Relaxed structures: Cs2AgYCl6

Biaxial strain was applied to Cs2AgYCl6 in the (001) plane. Positive strain is tensile. The atoms and the rest of the lattice relaxed, so that the only stress is the imposed one.

Cs2AgYCl6 (Fm-3m), relaxed in LDA (CP2K):
{"group": "Fm-3m", "cell": {"a": 10.391}, "sites": [["Ag", "4b", 0, 0, 0.5], ["Cl", "24e", 0, 0, 0.2473], ["Cs", "8c", 0.25, 0.25, 0.25], ["Y", "4a", 0, 0, 0]]}

Cs2AgYCl6 (Fm-3m), -2% biaxial strain in the (001) plane, relaxed in PBEsol (VASP):
{"group": "I4/mmm", "cell": {"a": 7.322, "c": 10.781}, "sites": [["Ag", "2b", 0, 0, 0.5], ["Cl", "4e", 0, 0, 0.2423], ["Cl", "8h", 0.2494, 0.2494, 0], ["Cs", "4d", 0, 0.5, 0.25], ["Y", "2a", 0, 0, 0]]}

Cs2AgYCl6 (Fm-3m), -2% biaxial strain in the (001) plane, relaxed in LDA (CP2K):
{"group": "I4/mmm", "cell": {"a": 7.201, "c": 10.574}, "sites": [["Ag", "2b", 0, 0, 0.5], ["Cl", "4e", 0, 0, 0.2439], ["Cl", "8h", 0.2497, 0.2497, 0], ["Cs", "4d", 0, 0.5, 0.25], ["Y", "2a", 0, 0, 0]]}

Cs2AgYCl6 (Fm-3m), -1% biaxial strain in the (001) plane, relaxed in PBEsol (VASP):
{"group": "I4/mmm", "cell": {"a": 7.397, "c": 10.673}, "sites": [["Ag", "2b", 0, 0, 0.5], ["Cl", "4e", 0, 0, 0.2444], ["Cl", "8h", 0.2481, 0.2481, 0], ["Cs", "4d", 0, 0.5, 0.25], ["Y", "2a", 0, 0, 0]]}

Cs2AgYCl6 (Fm-3m), -1% biaxial strain in the (001) plane, relaxed in LDA (CP2K):
{"group": "I4/mmm", "cell": {"a": 7.274, "c": 10.482}, "sites": [["Ag", "2b", 0, 0, 0.5], ["Cl", "4e", 0, 0, 0.2455], ["Cl", "8h", 0.2486, 0.2486, 0], ["Cs", "4d", 0, 0.5, 0.25], ["Y", "2a", 0, 0, 0]]}

Cs2AgYCl6 (Fm-3m), +1% biaxial strain in the (001) plane, relaxed in PBEsol (VASP):
{"group": "I4/mmm", "cell": {"a": 7.546, "c": 10.464}, "sites": [["Ag", "2b", 0, 0, 0.5], ["Cl", "4e", 0, 0, 0.2488], ["Cl", "8h", 0.2449, 0.2449, 0], ["Cs", "4d", 0, 0.5, 0.25], ["Y", "2a", 0, 0, 0]]}

Cs2AgYCl6 (Fm-3m), +1% biaxial strain in the (001) plane, relaxed in LDA (CP2K):
{"group": "I4/mmm", "cell": {"a": 7.421, "c": 10.303}, "sites": [["Ag", "2b", 0, 0, 0.5], ["Cl", "4e", 0, 0, 0.2491], ["Cl", "8h", 0.2458, 0.2458, 0], ["Cs", "4d", 0, 0.5, 0.25], ["Y", "2a", 0, 0, 0]]}

Cs2AgYCl6 (Fm-3m), +2% biaxial strain in the (001) plane, relaxed in PBEsol (VASP):
{"group": "I4/mmm", "cell": {"a": 7.621, "c": 10.368}, "sites": [["Ag", "2b", 0, 0, 0.5], ["Cl", "4e", 0, 0, 0.251], ["Cl", "8h", 0.243, 0.243, 0], ["Cs", "4d", 0, 0.5, 0.25], ["Y", "2a", 0, 0, 0]]}

Cs2AgYCl6 (Fm-3m), +2% biaxial strain in the (001) plane, relaxed in LDA (CP2K):
{"group": "I4/mmm", "cell": {"a": 7.495, "c": 10.222}, "sites": [["Ag", "2b", 0, 0, 0.5], ["Cl", "4e", 0, 0, 0.2508], ["Cl", "8h", 0.2442, 0.2442, 0], ["Cs", "4d", 0, 0.5, 0.25], ["Y", "2a", 0, 0, 0]]}

Cs2AgYCl6 (Fm-3m), +2% biaxial strain in the (001) plane, other dimensions held, relaxed in PBEsol (VASP):
{"group": "I4/mmm", "cell": {"a": 7.621, "c": 10.567}, "sites": [["Ag", "2b", 0, 0, 0.5], ["Cl", "4e", 0, 0, 0.2481], ["Cl", "8h", 0.2437, 0.2437, 0], ["Cs", "4d", 0, 0.5, 0.25], ["Y", "2a", 0, 0, 0]]}

Cs2AgYCl6 (Fm-3m), +2% biaxial strain in the (001) plane, other dimensions held, relaxed in LDA (CP2K):
{"group": "I4/mmm", "cell": {"a": 7.495, "c": 10.391}, "sites": [["Ag", "2b", 0, 0, 0.5], ["Cl", "4e", 0, 0, 0.2486], ["Cl", "8h", 0.2448, 0.2448, 0], ["Cs", "4d", 0, 0.5, 0.25], ["Y", "2a", 0, 0, 0]]}
